Crystal record: Sr2HgMoO6 (I4/m)

Sr2HgMoO6 was modelled from Sr2ZnMoO6 (I4/m) by replacing Zn by Hg.

How was it computed?
The geometry is from HSE06 (our DFT code, 420 eV cutoff) under symmetry constraints. Single-point runs followed with TASK (VASP). Values from r2SCAN (our DFT code) and the machine-learned potential SevenNet-0 follow a separate relaxation.

Computing times, on virtual CPUs of a shared AMD EPYC server
Method | k-points | One run
HSE06 (our DFT code) | 7×7×7 | 54 s on 6 CPUs
HSE06 (VASP) | 3×3×3 | not given
r2SCAN (our DFT code) | 7×7×7 | 50 s on 1 CPU
TASK (VASP) | 7×7×7 | not given
r2SCAN+D3(BJ) (our DFT code) | 7×7×7 | 35 s on 1 CPU
HSE12 (VASP) | 4×4×4 | not given
SevenNet-0 | n/a | under 1 s on 1 CPU
One run is the wall time to compute the 10-atom cell from scratch, at fixed geometry with those k-points, plus any analysis of its bands, orbitals and charges, which differs between methods. Semilocal runs correct the energies, forces and stresses of HSE06 (VASP) for a coarse k-mesh, and a single run's time leaves them out.

A machine-learned potential finds that this structure, once disturbed, distorts and gains at least 26 meV per atom. Spin-orbit coupling is left out of the properties listed below, though the crystal holds Hg. TASK is a meta-GGA for band gaps, whose exchange depends strongly on the kinetic energy density, with LDA correlation.

Where are the atoms?
data_Sr2HgMoO6
_symmetry_space_group_name_H-M 'I4/m'
_symmetry_Int_Tables_number 87
_cell_length_a 5.776
_cell_length_b 5.776
_cell_length_c 8.347
_cell_angle_alpha 90
_cell_angle_beta 90
_cell_angle_gamma 90
loop_
_atom_site_label
_atom_site_fract_x
_atom_site_fract_y
_atom_site_fract_z
O1 0 0 0.2716
O2 0.208 0.3489 0
Hg1 0 0 0
Sr1 0 0.5 0.25
Mo1 0 0 0.5

Sr has 8 O at 2.56 to 2.89 Å; Hg has 6 O at 2.27 to 2.35 Å; Mo has 6 O at 1.90 to 1.91 Å.

What does the calculation predict?
Property | Method and value
Band gap (eV) | HSE06 gives 2.86, r2SCAN gives 1.82, TASK gives 2.15
Formation energy (eV/atom) | HSE06 gives −2.045, r2SCAN gives −2.255
Volume per atom (Å³) | HSE06 gives 13.92, r2SCAN gives 13.99, SevenNet-0 gives 14.54
Harmonic-mean electron mass (m_e) | r2SCAN gives 0.448
Highest TO phonon at Γ (cm⁻¹) | SevenNet-0 gives 756

What is known of its stability?
At 0 K, PBEsol in our DFT code finds it unstable, with imaginary vibration at the zone centre (down to 110i cm⁻¹).